Crystal record: PdPt3Si8 (Pm-3m)

This crystal was derived from PtSn2 (Fm-3m) by replacing 25% of the Pt by Pd in an ordered pattern, then replacing Sn by Si.

The geometry is from r2SCAN (VASP, 500 eV cutoff) under symmetry constraints. Values from PBEsol (VASP) and the machine-learned potential SevenNet-l3i5 follow a separate relaxation.

Computing times, on virtual CPUs of a shared Intel Xeon server
Method | k-points | One run
r2SCAN (VASP) | 5×5×5 | 96 s on 1 CPU
PBEsol (VASP) | 5×5×5 | 39 s on 1 CPU
SevenNet-l3i5 | n/a | under 1 s on 1 CPU
One run is the wall time to compute the 12-atom cell from scratch, at fixed geometry with those k-points, plus any analysis of its bands, orbitals and charges, which differs between methods.

In a related crystal, the refractive index at 589 nm still moved on a denser k-mesh. Optical values are for the mean permittivity over polarisations, from direct transitions, broadened by 0.1 eV or more, and lack excitons, local fields and phonons. They have a k-mesh of their own (8×8×8), which can leave them a few per cent off. Free electrons have Gaussian fillings of 0.2 eV here, and an assumed damping of 0.1 eV. In tests on known metals, the reflectance of orange or red light was typically 5 points off, but up to 30 in coloured ones such as copper and gold. In tests on known crystals, the index and extinction at 193 nm were typically 0.1 off, and at times 0.6.

The crystal is cubic (Pm-3m). Its primitive cell in extended XYZ format, in Å:
12
Lattice="0 -5.7622 0 -5.7622 0 0 0 0 -5.7622" pbc="T T T"
Si -4.326 -4.326 -4.326
Si -1.437 -4.326 -1.437
Si -4.326 -1.437 -1.437
Si -1.437 -1.437 -4.326
Si -1.437 -1.437 -1.437
Si -4.326 -1.437 -4.326
Si -1.437 -4.326 -4.326
Si -4.326 -4.326 -1.437
Pd 0 0 0
Pt -2.881 0 -2.881
Pt 0 -2.881 -2.881
Pt -2.881 -2.881 0

At 0 K, SevenNet-l3i5 finds no imaginary vibration at the zone centre.

Property | Method and value
Formation energy (eV/atom) | r2SCAN gives −0.350, PBEsol gives −0.445, SevenNet-l3i5 gives −0.406
Volume per atom (Å³) | r2SCAN gives 15.94, PBEsol gives 15.87, SevenNet-l3i5 gives 16.15
Reflectance at 589 nm (%) | r2SCAN gives 35.1, PBEsol gives 44.1
Refractive index at 589 nm | r2SCAN gives 3.43, PBEsol gives 3.66
Extinction coefficient at 193 nm | r2SCAN gives 1.86, PBEsol gives 2.21
Bulk modulus (GPa) | SevenNet-l3i5 gives 157

It has no band gap in r2SCAN, and the states at the Fermi level are mainly Si s, Si p and Pt d.